Relaxed structures: Ga

In pure Ga, every Ga atom was replaced by Al, Zn or Cs. Each began in the structure of Ga, and the atoms and the lattice relaxed within its symmetry.

Ga (I4/mmm), relaxed in PBEsol (our DFT code):
{"group": "I4/mmm", "cell": {"a": 2.823, "c": 4.451}, "sites": [["Ga", "2a", 0, 0, 0]]}

Ga (I4/mmm), relaxed in r2SCAN+SOC (our DFT code):
{"group": "I4/mmm", "cell": {"a": 2.831, "c": 4.459}, "sites": [["Ga", "2a", 0, 0, 0]]}

Ga (I4/mmm), relaxed in TM (VASP):
{"group": "I4/mmm", "cell": {"a": 2.803, "c": 4.324}, "sites": [["Ga", "2a", 0, 0, 0]]}

Zn (R-3m), relaxed in PBEsol (our DFT code):
{"group": "R-3m", "cell": {"a": 2.601, "c": 7.343}, "sites": [["Zn", "3a", 0, 0, 0]]}

Zn (R-3m), relaxed in LDA (Quantum ESPRESSO):
{"group": "R-3m", "cell": {"a": 2.561, "c": 7.251}, "sites": [["Zn", "3a", 0, 0, 0]]}

Zn (R-3m), relaxed in r2SCAN+SOC (our DFT code):
{"group": "R-3m", "cell": {"a": 2.575, "c": 7.739}, "sites": [["Zn", "3a", 0, 0, 0]]}

Cs (R-3m), relaxed in PBEsol (our DFT code):
{"group": "R-3m", "cell": {"a": 5.397, "c": 12.978}, "sites": [["Cs", "3a", 0, 0, 0]]}

Cs (R-3m), relaxed in LDA (Quantum ESPRESSO):
{"group": "R-3m", "cell": {"a": 5.178, "c": 12.434}, "sites": [["Cs", "3a", 0, 0, 0]]}
